Computed properties of MgZn2Hg3Se4Te2 (Cm)

This crystal was modelled from MgZn5Se4Te2 (P31m; itself made from ZnSe by substitution) by replacing 60% of the Zn by Hg in an ordered pattern.

The geometry is from r2SCAN (our DFT code, 500 eV cutoff) under symmetry constraints. Single-point runs followed with the hybrid HSE06 (VASP). Values from PBEsol (our DFT code) follow a separate relaxation.

Computing times, on virtual CPUs of a shared Intel Xeon server
Method | k-points | One run
r2SCAN (our DFT code) | 4×4×4 | 3.7 min on 1 CPU
r2SCAN (VASP) | 4×4×4 | not given
PBEsol (our DFT code) | 4×4×4 | 2.3 min on 1 CPU
r2SCAN+D3(BJ) (our DFT code) | 4×4×4 | 2.2 min on 1 CPU
MN15-L (VASP) | 4×4×4 | not given
sX-LDA (VASP) | 2×2×2 | not given
HSE06 (VASP) | 2×2×2 | not given
One run is the wall time to compute the 12-atom cell from scratch, at fixed geometry with those k-points, plus any analysis of its bands, orbitals and charges, which differs between methods.

Spin-orbit coupling is left out of the properties listed below, though the crystal holds Hg and Te.

data_MgZn2Hg3Se4Te2
_symmetry_space_group_name_H-M 'Cm'
_symmetry_Int_Tables_number 8
_cell_length_a 7.486
_cell_length_b 12.904
_cell_length_c 7.072
_cell_angle_alpha 90
_cell_angle_beta 90.13
_cell_angle_gamma 90
loop_
_atom_site_label
_atom_site_fract_x
_atom_site_fract_y
_atom_site_fract_z
Mg1 0.0061 0 0.5042
Zn1 0.1578 0.1558 0.0107
Hg1 0.4977 0.1686 0.4894
Hg2 0.6816 0 0.0014
Se1 0.16 0.1595 0.357
Se2 0.6814 0 0.3834
Se3 0.0212 0 0.8734
Te1 0.4893 0.1769 0.8867

Mg has 4 Se at 2.58 to 2.61 Å; Zn has 2 Se at 2.45 and 2 Te at 2.65 Å.

Property | Method and value
Band gap (eV) | r2SCAN gives 0.66, HSE06 gives 1.12, PBEsol gives 0.22
Formation energy (eV/atom) | r2SCAN gives −0.583, PBEsol gives −0.459
Volume per atom (Å³) | r2SCAN gives 28.46, PBEsol gives 27.88
Bulk modulus (GPa) | PBEsol gives 50
Harmonic-mean electron mass (m_e) | r2SCAN gives 0.080
Harmonic-mean hole mass (m_e) | r2SCAN gives 0.19

In r2SCAN the gap is direct; the valence edge is mainly Te p and Se p.

At 0 K, r2SCAN finds no imaginary vibration at the zone centre.